PbSi3Ge4 (P-43m)

This crystal was derived from SnGe (F-43m; itself made from Ge by substitution) by replacing Sn by Si, then replacing 25% of the Si by Pb in an ordered pattern.

How was it computed?
Structure relaxed by PBE in the program GPAW. Relaxed separately: the machine-learned potential PET-OMAD-S.

Computing times, on virtual CPUs of a shared server
Method | k-points | One run
PBE (GPAW) | 6×6×6 | 69 s on 2 CPUs
PET-OMAD-S | n/a | under 1 s on 1 CPU
One run is the wall time to compute the 8-atom cell from scratch, at fixed geometry with those k-points, plus any analysis of its bands, orbitals and charges, which differs between methods.

What does the calculation predict?
Formation energy (eV/atom): PBE gives 0.150, PET-OMAD-S gives 0.137
Volume per atom (Å³): PBE gives 24.38, PET-OMAD-S gives 23.42
Bulk modulus (GPa): PBE gives 60, PET-OMAD-S gives 66
Shear modulus (GPa): PBE gives 41, PET-OMAD-S gives 30

It has no band gap in PBE.

What is known of its stability?
At 0 K, PBE finds no imaginary vibration at the zone centre. In PBE it is unstable against its elements.

Where are the atoms?
The crystal is cubic (P-43m). Its primitive cell in extended XYZ format, in Å:
8
Lattice="0 0 5.7994 5.7994 0 0 0 5.7994 0" pbc="T T T"
Ge 0.083 0.083 0.083
Ge 2.816 2.816 0.083
Ge 0.083 2.816 2.816
Ge 2.816 0.083 2.816
Pb 4.35 4.35 4.35
Si 1.45 1.45 4.35
Si 4.35 1.45 1.45
Si 1.45 4.35 1.45

Si has 4 Ge at 2.47 Å.